Computed properties of In3Ga3N5As (Cm)

The starting structure is that of InN (P6_3mc), with 1/2 of the In replaced by Ga and 1/6 of the N replaced by As in one ordered arrangement.

Method
VASP relaxed the cell in r2SCAN, with PBE PAW potentials (N, Ga_d, As, In_d), a 520 eV cutoff, Gaussian smearing of 0.1 eV. A copy was also relaxed with PBEsol (VASP) and the machine-learned potential PET-OMat-S.

Computing times, on virtual CPUs of a shared Intel Xeon server
Method | k-points | One run
r2SCAN (VASP) | 10×10×4 | 3.7 min on 12 CPUs
PBEsol (VASP) | 10×10×4 | 3.2 min on 6 CPUs
mBEEF (VASP) | 10×10×4 | 5.1 min on 8 CPUs
HSE06 (VASP) | 10×10×4 | 3.2 h on 16 CPUs
PET-OMat-S | n/a | under 1 s on 1 CPU
One run is the wall time to compute the 12-atom cell from scratch, at fixed geometry with those k-points, plus any analysis of its bands, orbitals and charges, which differs between methods. HSE06 (VASP) takes its exact exchange from every second k-point along each axis.

The density of states is a broadened average over interpolated bands, and can be 20% or more from the value at the Fermi level itself. The k-mesh alone can make changes of about 3% in the density of states, so its trend here is hardly resolved.

Properties
Property | r2SCAN | PBEsol | PET-OMat-S
Formation energy (eV/atom) | −0.107 | −0.044 | 0.012
Volume per atom (Å³) | 15.18 | 15.03 | 15.63
Bulk modulus (GPa) | n/a | n/a | 102
Density of states within 0.4 eV of E_F (states/eV per atom) | 0.07 | 0.08 | n/a

It has no band gap in r2SCAN. It has none in HSE06 either.

Stability
At 0 K, PET-OMat-S finds no imaginary vibration in a supercell of 24 atoms.

Structure
The crystal is monoclinic (Cm). Its primitive cell in fractional coordinates:
a, b, c = 3.447, 6.783, 8.412 Å; α, β, γ = 106.21°, 90°, 104.72°
N 0.2711 0.5421 0.4009
N 0.9662 0.9325 0.3663
N 0.9354 0.8707 0.7198
N 0.6478 0.2956 0.6775
N 0.3191 0.6381 0.0096
Ga 0.379 0.758 0.2792
Ga 0.0518 0.1036 0.6183
Ga 0.7398 0.4796 0.9235
As 0.6124 0.2248 0.0687
In 0.1024 0.2047 0.2755
In 0.7799 0.5598 0.5508
In 0.4352 0.8704 0.8699